Relaxed structures: MgTi3Co4

One point defect at a time was put into MgTi3Co4: Ti-on-Mg antisite; Ti vacancy (8-fold site); Mg-on-Co antisite (next to 6 Co, 3 Mg and 5 Ti). The perfect cell has 32 atoms. Its lattice was held, and the atoms relaxed.

MgTi3Co4 (R-3m), spin-polarized, relaxed in PBEsol:
{"group": "R-3m", "cell": {"a": 4.16, "c": 20.369}, "sites": [["Co", "6c", 0, 0, 0.1296], ["Co", "6c", 0, 0, 0.3806], ["Mg", "3a", 0, 0, 0], ["Ti", "3b", 0, 0, 0.5], ["Ti", "6c", 0, 0, 0.2528]]}

A neutral Ti-on-Mg antisite in MgTi3Co4 (R-3m), 32-atom cell, spin-polarized, relaxed in PBEsol:
{"group": "R-3m", "cell": {"a": 8.321, "c": 20.369}, "sites": [["Co", "6c", 0, 0, 0.1263], ["Co", "6c", 0, 0, 0.3801], ["Co", "18h", 0.003, 0.5015, 0.8706], ["Co", "18h", 0.0113, 0.5057, 0.6212], ["Mg", "9e", 0, 0.5, 0], ["Ti", "3a", 0, 0, 0], ["Ti", "3b", 0, 0, 0.5], ["Ti", "6c", 0, 0, 0.2526], ["Ti", "9d", 0, 0.5, 0.5], ["Ti", "18h", 0.0036, 0.5018, 0.2519]]}

A neutral Ti vacancy (8-fold site) in MgTi3Co4 (R-3m), 32-atom cell, spin-polarized, relaxed in PBEsol:
{"group": "R-3m", "cell": {"a": 8.321, "c": 20.369}, "sites": [["Co", "6c", 0, 0, 0.1202], ["Co", "6c", 0, 0, 0.3713], ["Co", "18h", 0.0024, 0.5012, 0.1197], ["Co", "18h", 0.004, 0.502, 0.3713], ["Mg", "3b", 0, 0, 0.5], ["Mg", "9d", 0, 0.5, 0.5], ["Ti", "6c", 0, 0, 0.2468], ["Ti", "9e", 0, 0.5, 0], ["Ti", "18h", 0.0102, 0.5051, 0.7498]]}

A neutral Mg-on-Co antisite (next to 6 Co, 3 Mg and 5 Ti) in MgTi3Co4 (R-3m), 32-atom cell, spin-polarized, relaxed in PBEsol:
{"group": "R3m", "cell": {"a": 8.321, "c": 20.369}, "sites": [["Co", "3a", 0, 0, 0.1294], ["Co", "3a", 0, 0, 0.3822], ["Co", "3a", 0, 0, 0.8711], ["Co", "9b", 0.0001, 0.5001, 0.3806], ["Co", "9b", 0.1667, 0.3335, 0.952], ["Co", "9b", 0.1675, 0.335, 0.2033], ["Co", "9b", 0.1676, 0.3353, 0.4629], ["Mg", "3a", 0, 0, 0.0016], ["Mg", "3a", 0, 0, 0.6249], ["Mg", "9b", 0.0087, 0.5044, 0.0011], ["Ti", "3a", 0, 0, 0.2523], ["Ti", "3a", 0, 0, 0.4959], ["Ti", "3a", 0, 0, 0.7531], ["Ti", "9b", 0.0017, 0.5009, 0.7467], ["Ti", "9b", 0.1694, 0.3388, 0.8326], ["Ti", "9b", 0.1744, 0.3487, 0.5839]]}
